Relaxed structures: AlBNP

In AlBNP, every P atom was replaced by As or Sb. Each began in the structure of AlBNP, and the atoms and the lattice relaxed within its symmetry.

AlBNP (P-6m2), unstable to distortion according to a learned potential, relaxed in PBE+D3(BJ) (VASP):
{"group": "P-6m2", "cell": {"a": 3.159, "c": 6.924}, "sites": [["Al", "1e", "2/3", "1/3", 0], ["B", "1b", 0, 0, 0.5], ["N", "1a", 0, 0, 0], ["P", "1d", "1/3", "2/3", 0.5]]}

AlBNAs (P-6m2), unstable to distortion according to a learned potential, relaxed in PBE+D3(BJ) (VASP):
{"group": "P-6m2", "cell": {"a": 3.254, "c": 7.106}, "sites": [["Al", "1e", "2/3", "1/3", 0], ["As", "1d", "1/3", "2/3", 0.5], ["B", "1b", 0, 0, 0.5], ["N", "1a", 0, 0, 0]]}

AlBNSb (P-6m2), unstable to distortion according to a learned potential, relaxed in PBE+D3(BJ) (VASP):
{"group": "P-6m2", "cell": {"a": 3.47, "c": 7.338}, "sites": [["Al", "1e", "2/3", "1/3", 0], ["B", "1b", 0, 0, 0.5], ["N", "1a", 0, 0, 0], ["Sb", "1d", "1/3", "2/3", 0.5]]}

AlBNAs (P-6m2), held on the lattice of AlBNP, relaxed in PBE+D3(BJ) (VASP):
{"group": "P-6m2", "cell": {"a": 3.159, "c": 6.923}, "sites": [["Al", "1e", "2/3", "1/3", 0], ["As", "1d", "1/3", "2/3", 0.5], ["B", "1b", 0, 0, 0.5], ["N", "1a", 0, 0, 0]]}
